Relaxed structures: CdGeP2

Biaxial strain was applied to CdGeP2 in the (001) plane. Positive strain is tensile. The atoms and the rest of the lattice relaxed, so that the only stress is the imposed one.

CdGeP2 (I-42d), relaxed in SCAN+rVV10 (VASP):
{"group": "I-42d", "cell": {"a": 5.728, "c": 10.818}, "sites": [["Cd", "4a", 0, 0, 0], ["Ge", "4b", 0, 0, 0.5], ["P", "8d", 0.2176, 0.75, 0.625]]}

CdGeP2 (I-42d), relaxed in PBE0 (our DFT code):
{"group": "I-42d", "cell": {"a": 5.756, "c": 10.834}, "sites": [["Cd", "4a", 0, 0, 0], ["Ge", "4b", 0, 0, 0.5], ["P", "8d", 0.216, 0.75, 0.625]]}

CdGeP2 (I-42d), -1% biaxial strain in the (001) plane, relaxed in HSE06 (our DFT code):
{"group": "I-42d", "cell": {"a": 5.705, "c": 10.962}, "sites": [["Cd", "4a", 0, 0, 0], ["Ge", "4b", 0, 0, 0.5], ["P", "8d", 0.2167, 0.75, 0.625]]}

CdGeP2 (I-42d), -1% biaxial strain in the (001) plane, relaxed in PBEsol (our DFT code):
{"group": "I-42d", "cell": {"a": 5.656, "c": 10.968}, "sites": [["Cd", "4a", 0, 0, 0], ["Ge", "4b", 0, 0, 0.5], ["P", "8d", 0.2209, 0.75, 0.625]]}

CdGeP2 (I-42d), -1% biaxial strain in the (001) plane, relaxed in r2SCAN (our DFT code):
{"group": "I-42d", "cell": {"a": 5.702, "c": 10.956}, "sites": [["Cd", "4a", 0, 0, 0], ["Ge", "4b", 0, 0, 0.5], ["P", "8d", 0.2172, 0.75, 0.625]]}

CdGeP2 (I-42d), -1% biaxial strain in the (001) plane, relaxed in LDA (VASP):
{"group": "I-42d", "cell": {"a": 5.618, "c": 10.956}, "sites": [["Cd", "4a", 0, 0, 0], ["Ge", "4b", 0, 0, 0.5], ["P", "8d", 0.2229, 0.75, 0.625]]}

CdGeP2 (I-42d), -1% biaxial strain in the (001) plane, relaxed in SCAN+rVV10 (VASP):
{"group": "I-42d", "cell": {"a": 5.671, "c": 10.938}, "sites": [["Cd", "4a", 0, 0, 0], ["Ge", "4b", 0, 0, 0.5], ["P", "8d", 0.2183, 0.75, 0.625]]}

CdGeP2 (I-42d), -1% biaxial strain in the (001) plane, relaxed in PBE0 (our DFT code):
{"group": "I-42d", "cell": {"a": 5.698, "c": 10.955}, "sites": [["Cd", "4a", 0, 0, 0], ["Ge", "4b", 0, 0, 0.5], ["P", "8d", 0.2167, 0.75, 0.625]]}

CdGeP2 (I-42d), -0.5% biaxial strain in the (001) plane, relaxed in HSE06 (our DFT code):
{"group": "I-42d", "cell": {"a": 5.733, "c": 10.901}, "sites": [["Cd", "4a", 0, 0, 0], ["Ge", "4b", 0, 0, 0.5], ["P", "8d", 0.2164, 0.75, 0.625]]}

CdGeP2 (I-42d), -0.5% biaxial strain in the (001) plane, relaxed in PBEsol (our DFT code):
{"group": "I-42d", "cell": {"a": 5.684, "c": 10.906}, "sites": [["Cd", "4a", 0, 0, 0], ["Ge", "4b", 0, 0, 0.5], ["P", "8d", 0.2206, 0.75, 0.625]]}

CdGeP2 (I-42d), -0.5% biaxial strain in the (001) plane, relaxed in r2SCAN (our DFT code):
{"group": "I-42d", "cell": {"a": 5.731, "c": 10.894}, "sites": [["Cd", "4a", 0, 0, 0], ["Ge", "4b", 0, 0, 0.5], ["P", "8d", 0.2169, 0.75, 0.625]]}

CdGeP2 (I-42d), -0.5% biaxial strain in the (001) plane, relaxed in LDA (VASP):
{"group": "I-42d", "cell": {"a": 5.646, "c": 10.893}, "sites": [["Cd", "4a", 0, 0, 0], ["Ge", "4b", 0, 0, 0.5], ["P", "8d", 0.2227, 0.75, 0.625]]}

CdGeP2 (I-42d), -0.5% biaxial strain in the (001) plane, relaxed in SCAN+rVV10 (VASP):
{"group": "I-42d", "cell": {"a": 5.7, "c": 10.879}, "sites": [["Cd", "4a", 0, 0, 0], ["Ge", "4b", 0, 0, 0.5], ["P", "8d", 0.218, 0.75, 0.625]]}

CdGeP2 (I-42d), -0.5% biaxial strain in the (001) plane, relaxed in PBE0 (our DFT code):
{"group": "I-42d", "cell": {"a": 5.727, "c": 10.895}, "sites": [["Cd", "4a", 0, 0, 0], ["Ge", "4b", 0, 0, 0.5], ["P", "8d", 0.2164, 0.75, 0.625]]}

CdGeP2 (I-42d), +0.5% biaxial strain in the (001) plane, relaxed in HSE06 (our DFT code):
{"group": "I-42d", "cell": {"a": 5.791, "c": 10.778}, "sites": [["Cd", "4a", 0, 0, 0], ["Ge", "4b", 0, 0, 0.5], ["P", "8d", 0.2157, 0.75, 0.625]]}

CdGeP2 (I-42d), +0.5% biaxial strain in the (001) plane, relaxed in PBEsol (our DFT code):
{"group": "I-42d", "cell": {"a": 5.742, "c": 10.779}, "sites": [["Cd", "4a", 0, 0, 0], ["Ge", "4b", 0, 0, 0.5], ["P", "8d", 0.22, 0.75, 0.625]]}

CdGeP2 (I-42d), +0.5% biaxial strain in the (001) plane, relaxed in r2SCAN (our DFT code):
{"group": "I-42d", "cell": {"a": 5.789, "c": 10.768}, "sites": [["Cd", "4a", 0, 0, 0], ["Ge", "4b", 0, 0, 0.5], ["P", "8d", 0.2162, 0.75, 0.625]]}

CdGeP2 (I-42d), +0.5% biaxial strain in the (001) plane, relaxed in LDA (VASP):
{"group": "I-42d", "cell": {"a": 5.703, "c": 10.766}, "sites": [["Cd", "4a", 0, 0, 0], ["Ge", "4b", 0, 0, 0.5], ["P", "8d", 0.2221, 0.75, 0.625]]}

CdGeP2 (I-42d), +0.5% biaxial strain in the (001) plane, relaxed in SCAN+rVV10 (VASP):
{"group": "I-42d", "cell": {"a": 5.757, "c": 10.755}, "sites": [["Cd", "4a", 0, 0, 0], ["Ge", "4b", 0, 0, 0.5], ["P", "8d", 0.2173, 0.75, 0.625]]}

CdGeP2 (I-42d), +0.5% biaxial strain in the (001) plane, relaxed in PBE0 (our DFT code):
{"group": "I-42d", "cell": {"a": 5.785, "c": 10.772}, "sites": [["Cd", "4a", 0, 0, 0], ["Ge", "4b", 0, 0, 0.5], ["P", "8d", 0.2157, 0.75, 0.625]]}

CdGeP2 (I-42d), +1% biaxial strain in the (001) plane, relaxed in HSE06 (our DFT code):
{"group": "I-42d", "cell": {"a": 5.82, "c": 10.716}, "sites": [["Cd", "4a", 0, 0, 0], ["Ge", "4b", 0, 0, 0.5], ["P", "8d", 0.2153, 0.75, 0.625]]}

CdGeP2 (I-42d), +1% biaxial strain in the (001) plane, relaxed in PBEsol (our DFT code):
{"group": "I-42d", "cell": {"a": 5.77, "c": 10.714}, "sites": [["Cd", "4a", 0, 0, 0], ["Ge", "4b", 0, 0, 0.5], ["P", "8d", 0.2197, 0.75, 0.625]]}

CdGeP2 (I-42d), +1% biaxial strain in the (001) plane, relaxed in r2SCAN (our DFT code):
{"group": "I-42d", "cell": {"a": 5.818, "c": 10.704}, "sites": [["Cd", "4a", 0, 0, 0], ["Ge", "4b", 0, 0, 0.5], ["P", "8d", 0.2158, 0.75, 0.625]]}

CdGeP2 (I-42d), +1% biaxial strain in the (001) plane, relaxed in LDA (VASP):
{"group": "I-42d", "cell": {"a": 5.732, "c": 10.702}, "sites": [["Cd", "4a", 0, 0, 0], ["Ge", "4b", 0, 0, 0.5], ["P", "8d", 0.2218, 0.75, 0.625]]}

CdGeP2 (I-42d), +1% biaxial strain in the (001) plane, relaxed in SCAN+rVV10 (VASP):
{"group": "I-42d", "cell": {"a": 5.785, "c": 10.689}, "sites": [["Cd", "4a", 0, 0, 0], ["Ge", "4b", 0, 0, 0.5], ["P", "8d", 0.2169, 0.75, 0.625]]}

CdGeP2 (I-42d), +1% biaxial strain in the (001) plane, relaxed in PBE0 (our DFT code):
{"group": "I-42d", "cell": {"a": 5.814, "c": 10.709}, "sites": [["Cd", "4a", 0, 0, 0], ["Ge", "4b", 0, 0, 0.5], ["P", "8d", 0.2153, 0.75, 0.625]]}

CdGeP2 (I-42d), +1% biaxial strain in the (001) plane, other dimensions held, relaxed in HSE06 (our DFT code):
{"group": "I-42d", "cell": {"a": 5.82, "c": 10.84}, "sites": [["Cd", "4a", 0, 0, 0], ["Ge", "4b", 0, 0, 0.5], ["P", "8d", 0.2153, 0.75, 0.625]]}

CdGeP2 (I-42d), +1% biaxial strain in the (001) plane, other dimensions held, relaxed in PBEsol (our DFT code):
{"group": "I-42d", "cell": {"a": 5.77, "c": 10.843}, "sites": [["Cd", "4a", 0, 0, 0], ["Ge", "4b", 0, 0, 0.5], ["P", "8d", 0.2197, 0.75, 0.625]]}

CdGeP2 (I-42d), +1% biaxial strain in the (001) plane, other dimensions held, relaxed in r2SCAN (our DFT code):
{"group": "I-42d", "cell": {"a": 5.818, "c": 10.831}, "sites": [["Cd", "4a", 0, 0, 0], ["Ge", "4b", 0, 0, 0.5], ["P", "8d", 0.2159, 0.75, 0.625]]}

CdGeP2 (I-42d), +1% biaxial strain in the (001) plane, other dimensions held, relaxed in LDA (VASP):
{"group": "I-42d", "cell": {"a": 5.732, "c": 10.83}, "sites": [["Cd", "4a", 0, 0, 0], ["Ge", "4b", 0, 0, 0.5], ["P", "8d", 0.2219, 0.75, 0.625]]}

CdGeP2 (I-42d), +1% biaxial strain in the (001) plane, other dimensions held, relaxed in SCAN+rVV10 (VASP):
{"group": "I-42d", "cell": {"a": 5.785, "c": 10.818}, "sites": [["Cd", "4a", 0, 0, 0], ["Ge", "4b", 0, 0, 0.5], ["P", "8d", 0.217, 0.75, 0.625]]}

CdGeP2 (I-42d), +1% biaxial strain in the (001) plane, other dimensions held, relaxed in PBE0 (our DFT code):
{"group": "I-42d", "cell": {"a": 5.814, "c": 10.834}, "sites": [["Cd", "4a", 0, 0, 0], ["Ge", "4b", 0, 0, 0.5], ["P", "8d", 0.2153, 0.75, 0.625]]}
